Tetragonal Fe4PdPtNi2 from first principles

Fe4PdPtNi2 was modelled from Fe2PdNi (P4/mmm; itself made from Ni by substitution) by making a 1 + 1 superlattice of Pd and Pt (001) planes.

How was it computed?
Structure relaxed by PBEsol in the program Quantum ESPRESSO. Also run on that structure: LAK (VASP). Relaxed separately: the machine-learned potential PET-OMat-S.

Computing times, on virtual CPUs of a shared AMD EPYC server
Method | k-points | One run
PBEsol (Quantum ESPRESSO) | 10×10×5 | 5.4 min on 8 CPUs
LAK (VASP) | 10×10×5 | not given
PET-OMat-S | n/a | under 1 s on 1 CPU
One run is the wall time to compute the 8-atom cell from scratch, at fixed geometry with those k-points, plus any analysis of its bands, orbitals and charges, which differs between methods.

The density of states is a broadened average over interpolated bands, and can be 20% or more from the value at the Fermi level itself. Bulk Fe4PdPtNi2 (1 + 1 superlattice) was computed with parallel spins. At its relaxed geometry under PBEsol, one antiparallel start ends about 100 meV per magnetic atom higher, and no other order was tried.

Where are the atoms?
The crystal is tetragonal (P4/mmm). Its primitive cell in POSCAR format:
Fe4PdPtNi2
1.0
3.6286 0 0
0 3.6286 0
0 0 7.3507
Fe Ni Pt Pd
4 2 1 1
Direct
0 0.5 0.9998
0 0.5 0.5002
0.5 0 0.9998
0.5 0 0.5002
0.5 0.5 0.25
0.5 0.5 0.75
0 0 0.25
0 0 0.75

What is known of its stability?
At 0 K, PET-OMat-S finds no imaginary vibration in a supercell of 32 atoms.

What does the calculation predict?
Formation energy (eV/atom): PBEsol gives −0.097, PET-OMat-S gives −0.106
Spin moment per atom (μB): PBEsol gives 1.64, LAK gives 1.75
Volume per atom (Å³): PBEsol gives 12.10, PET-OMat-S gives 12.56
Bulk modulus (GPa): PET-OMat-S gives 162
Density of states within 0.4 eV of E_F (states/eV per atom): PBEsol gives 0.75, LAK gives 0.55

It has no band gap in PBEsol.